Relaxed structures: BaGe3Se4

In BaGe3Se4, one Se atom in 16 (site 4 of 4) was replaced by P, As or Te. All runs used one cell of 32 atoms, in which the atoms and the lattice relaxed.

BaGe3Se4 (Pm), relaxed in r2SCAN (GPAW):
{"group": "Pm", "cell": {"a": 4.6, "b": 4.027, "c": 11.665, "beta": 90.99}, "sites": [["Ba", "1a", 0.0058, 0, 0.0001], ["Ge", "1a", 0.1895, 0, 0.5118], ["Ge", "1b", 0.5493, 0.5, 0.7029], ["Ge", "1b", 0.8165, 0.5, 0.2346], ["Se", "1a", 0.4737, 0, 0.2274], ["Se", "1a", 0.9157, 0, 0.7041], ["Se", "1b", 0.5028, 0.5, 0.9129], ["Se", "1b", 0.866, 0.5, 0.4442]]}

BaGe3Se4 (Pm), relaxed in B3PW91 (VASP):
{"group": "Pm", "cell": {"a": 4.636, "b": 4.038, "c": 11.615, "beta": 91.5}, "sites": [["Ba", "1a", 0.0142, 0, 0.9978], ["Ge", "1a", 0.1867, 0, 0.5106], ["Ge", "1b", 0.553, 0.5, 0.7046], ["Ge", "1b", 0.8069, 0.5, 0.2323], ["Se", "1a", 0.4665, 0, 0.2276], ["Se", "1a", 0.9176, 0, 0.705], ["Se", "1b", 0.5112, 0.5, 0.9162], ["Se", "1b", 0.8633, 0.5, 0.4439]]}

P substituting for Se (site 4 of 4) in BaGe3Se4 (Pm), 1 in 16, relaxed in PBEsol (GPAW) (doubtful: the cells may differ in a second way, such as a distortion that only some of them made, so their differences needn't come from the stated change):
32
Lattice="8.0878 0 -0.7382 4.0439 -8.0386 -0.3691 5.0288 0 -12.585" pbc="T T T"
Ba 13.174 -4.017 -13.153
Ba 9.129 -8.028 -12.776
Ba 9.129 -4.03 -12.776
Ba 9.13 -0.002 -12.784
Se 11.455 -8.024 -10.356
Se 11.455 -4.033 -10.356
Se 11.459 -0.01 -10.355
Ge 13.81 -6.029 -10.32
Se 7.415 -4.009 -9.986
Ge 9.725 -6.029 -9.878
Ge 9.774 -2.043 -9.946
Ge 5.73 -1.977 -9.577
Se 9.838 -2.069 -7.477
Ge 11.62 -7.926 -7.413
P 9.807 -6.029 -7.45
Ge 11.62 -4.132 -7.413
Ge 7.931 -7.912 -7.107
Se 5.809 -6.029 -7.116
Ge 7.931 -4.146 -7.107
Se 5.794 -1.95 -7.108
Se 11.969 -8.031 -4.851
Se 7.983 -8.022 -4.515
Ge 9.789 -6.029 -4.491
Se 7.983 -4.036 -4.515
Ge 9.746 -2.027 -4.475
Ge 5.696 -6.029 -4.105
Se 3.881 -4.027 -4.112
Ge 5.703 -1.993 -4.106
Se 10.052 -6.029 -1.987
Se 6.013 -6.029 -1.639
Se 6.008 -2.014 -1.635
Se 1.964 -2.005 -1.266

As substituting for Se (site 4 of 4) in BaGe3Se4 (Pm), 1 in 16, relaxed in PBEsol (GPAW) (doubtful: the cells may differ in a second way, such as a distortion that only some of them made, so their differences needn't come from the stated change):
32
Lattice="8.1245 0 -0.7551 4.0622 -8.0641 -0.3775 5.0761 0 -12.5999" pbc="T T T"
Ba 13.248 -4.027 -13.189
Ba 9.187 -8.057 -12.808
Ba 9.187 -4.039 -12.808
Ba 9.186 -0.005 -12.812
Se 11.531 -8.059 -10.397
Ge 13.931 -6.048 -10.365
Se 11.531 -4.037 -10.397
Se 11.534 -0.008 -10.394
Ge 9.822 -6.048 -9.983
Se 7.472 -4.024 -10.016
Ge 9.871 -2.042 -9.982
Ge 5.808 -1.99 -9.605
As 9.881 -6.048 -7.468
Se 9.922 -2.062 -7.505
Ge 11.73 -8.009 -7.436
Ge 11.73 -4.088 -7.436
Ge 7.904 -7.969 -7.109
Se 5.878 -6.048 -7.136
Ge 7.904 -4.127 -7.109
Se 5.86 -1.97 -7.127
Se 8.005 -8.05 -4.516
Ge 9.791 -6.048 -4.482
Se 8.005 -4.046 -4.516
Ge 9.775 -2.025 -4.482
Se 7.985 -0.003 -4.494
Ge 5.716 -6.048 -4.104
Se 3.923 -4.029 -4.117
Ge 5.713 -2.008 -4.105
Se 10.088 -6.048 -1.99
Se 6.032 -6.048 -1.641
Se 6.026 -2.018 -1.638
Se 1.964 -2.014 -1.26

As substituting for Se (site 4 of 4) in BaGe3Se4 (Pm), 1 in 16, relaxed in r2SCAN (GPAW) (doubtful: the cells may differ in a second way, such as a distortion that only some of them made, so their differences needn't come from the stated change):
32
Lattice="8.9449 0 -1.1456 4.4725 -8.0424 -0.5728 6.1671 0 -12.8938" pbc="T T T"
Ba 19.527 -8.027 -14.519
Ba 15.026 -4.011 -13.908
Ba 10.582 -4.037 -13.374
Ba 10.554 -0.01 -13.335
Ge 16.245 -6.032 -11.284
Se 13.185 -8.024 -11.103
Se 13.185 -4.04 -11.103
Se 13.29 -0.01 -11.114
Ge 11.713 -2.031 -10.676
Ge 11.56 -6.032 -10.605
Se 8.818 -4.011 -10.541
Ge 7.241 -1.99 -10.103
Se 11.718 -2.002 -8.193
As 11.547 -6.032 -8.101
Ge 13.239 -7.975 -7.903
Ge 13.239 -4.089 -7.903
Se 7.297 -6.032 -7.651
Se 7.246 -2.019 -7.62
Ge 8.993 -7.995 -7.433
Ge 8.993 -4.069 -7.433
Se 8.849 -8.008 -4.831
Ge 10.582 -6.032 -4.76
Se 8.849 -4.056 -4.831
Ge 10.49 -2.004 -4.786
Se 8.713 -0.024 -4.745
Ge 5.938 -6.032 -4.238
Se 4.24 -3.997 -4.172
Ge 6.018 -2.017 -4.213
Se 10.948 -6.032 -2.327
Se 6.506 -6.032 -1.856
Se 6.487 -1.996 -1.805
Se 2.015 -2.025 -1.233

Te substituting for Se (site 4 of 4) in BaGe3Se4 (Pm), 1 in 16, relaxed in PBEsol (GPAW) (doubtful: the cells may differ in a second way, such as a distortion that only some of them made, so their differences needn't come from the stated change):
32
Lattice="8.3602 0 -0.8319 4.1801 -8.1486 -0.416 5.3216 0 -12.6074" pbc="T T T"
Ba 13.671 -4.066 -13.31
Ba 9.499 -4.07 -12.918
Ba 9.491 -0.008 -12.894
Ba 5.319 -0.005 -12.502
Se 11.942 -8.143 -10.538
Ge 14.557 -6.111 -10.541
Se 11.942 -4.08 -10.538
Se 11.951 -0.012 -10.527
Ge 10.344 -6.111 -10.246
Se 7.77 -4.062 -10.111
Ge 10.349 -2.06 -10.114
Ge 6.169 -2.014 -9.698
Te 10.311 -6.111 -7.56
Se 10.377 -2.077 -7.611
Ge 12.244 -3.987 -7.498
Se 6.221 -6.111 -7.204
Se 6.197 -1.997 -7.195
Ge 8.009 -8.134 -7.113
Ge 8.009 -4.089 -7.113
Ge 8.064 -0.087 -7.082
Se 8.239 -8.122 -4.52
Se 8.239 -4.101 -4.52
Ge 10.002 -2.061 -4.501
Se 8.248 -0.027 -4.514
Ge 9.989 -6.111 -4.441
Ge 5.825 -6.111 -4.092
Se 4.068 -4.048 -4.098
Ge 5.822 -2.013 -4.085
Se 10.325 -6.111 -1.977
Se 6.154 -6.111 -1.626
Se 6.149 -2.029 -1.623
Se 1.969 -2.045 -1.207

Te substituting for Se (site 4 of 4) in BaGe3Se4 (Pm), 1 in 16, relaxed in B3PW91 (VASP) (doubtful: the cells may differ in a second way, such as a distortion that only some of them made, so their differences needn't come from the stated change):
32
Lattice="9.0065 0 -1.0562 4.5032 -8.239 -0.5281 6.0587 0 -12.7333" pbc="T T T"
Ba 14.96 -0.003 -13.757
Ba 14.952 -4.116 -13.74
Ba 10.457 -4.117 -13.228
Ba 10.449 -0.004 -13.212
Ge 16.193 -6.179 -11.045
Se 13.166 -8.225 -10.928
Se 13.166 -4.133 -10.928
Se 13.183 -0.015 -10.928
Ge 11.629 -6.179 -10.627
Ge 11.656 -2.078 -10.499
Se 8.68 -4.105 -10.4
Ge 7.153 -2.042 -9.971
Se 11.67 -2.065 -8.004
Te 11.496 -6.179 -7.932
Ge 13.345 -4.038 -7.723
Se 7.228 -6.179 -7.492
Se 7.166 -2.055 -7.476
Ge 8.878 -8.215 -7.27
Ge 8.878 -4.143 -7.27
Ge 8.842 -0.082 -7.195
Se 8.89 -8.202 -4.656
Se 8.89 -4.156 -4.656
Ge 10.631 -6.179 -4.586
Ge 10.582 -2.083 -4.631
Se 8.829 -0.038 -4.609
Ge 6.029 -6.179 -4.12
Se 4.326 -4.081 -4.081
Ge 6.078 -2.036 -4.103
Se 11.022 -6.179 -2.141
Se 6.517 -6.179 -1.703
Se 6.519 -2.049 -1.674
Se 2.016 -2.071 -1.146
